Relaxed structures: LiI

In LiI, one I atom in 16 was replaced by Br or Te. All runs used one cell of 32 atoms, in which the atoms and the lattice relaxed.

LiI (Fm-3m), relaxed in SCAN (GPAW):
{"group": "Fm-3m", "cell": {"a": 6.025}, "sites": [["I", "4b", 0, 0, 0.5], ["Li", "4a", 0, 0, 0]]}

LiI (Fm-3m), relaxed in rev-vdW-DF2 (CP2K):
{"group": "Fm-3m", "cell": {"a": 5.986}, "sites": [["I", "4b", 0, 0, 0.5], ["Li", "4a", 0, 0, 0]]}

Br substituting for I in LiI (Fm-3m), 1 in 16, relaxed in r2SCAN (VASP) (doubtful):
{"group": "Im-3m", "cell": {"a": 11.932}, "sites": [["Br", "2a", 0, 0, 0], ["I", "6b", 0, 0, 0.5], ["I", "24h", 0, 0.2486, 0.2486], ["Li", "8c", 0.25, 0.25, 0.25], ["Li", "12d", 0, 0.25, 0.5], ["Li", "12e", 0, 0, 0.2401]]}

Br substituting for I in LiI (Fm-3m), 1 in 16, relaxed in PBEsol (ABINIT):
{"group": "Im-3m", "cell": {"a": 11.756}, "sites": [["Br", "2a", 0, 0, 0], ["I", "6b", 0, 0, 0.5], ["I", "24h", 0, 0.2488, 0.2488], ["Li", "8c", 0.25, 0.25, 0.25], ["Li", "12d", 0, 0.25, 0.5], ["Li", "12e", 0, 0, 0.2397]]}

Br substituting for I in LiI (Fm-3m), 1 in 16, relaxed in LDA (GPAW):
{"group": "Im-3m", "cell": {"a": 11.596}, "sites": [["Br", "2a", 0, 0, 0], ["I", "6b", 0, 0, 0.5], ["I", "24h", 0, 0.2488, 0.2488], ["Li", "8c", 0.25, 0.25, 0.25], ["Li", "12d", 0, 0.25, 0.5], ["Li", "12e", 0, 0, 0.2403]]}

Br substituting for I in LiI (Fm-3m), 1 in 16, relaxed in SCAN (GPAW):
{"group": "Im-3m", "cell": {"a": 11.993}, "sites": [["Br", "2a", 0, 0, 0], ["I", "6b", 0, 0, 0.5], ["I", "24h", 0, 0.2487, 0.2487], ["Li", "8c", 0.25, 0.25, 0.25], ["Li", "12d", 0, 0.25, 0.5], ["Li", "12e", 0, 0, 0.2393]]}

Br substituting for I in LiI (Fm-3m), 1 in 16, relaxed in rev-vdW-DF2 (CP2K):
{"group": "Im-3m", "cell": {"a": 11.912}, "sites": [["Br", "2a", 0, 0, 0], ["I", "6b", 0, 0, 0.5], ["I", "24h", 0, 0.2486, 0.2486], ["Li", "8c", 0.25, 0.25, 0.25], ["Li", "12d", 0, 0.25, 0.5], ["Li", "12e", 0, 0, 0.2397]]}
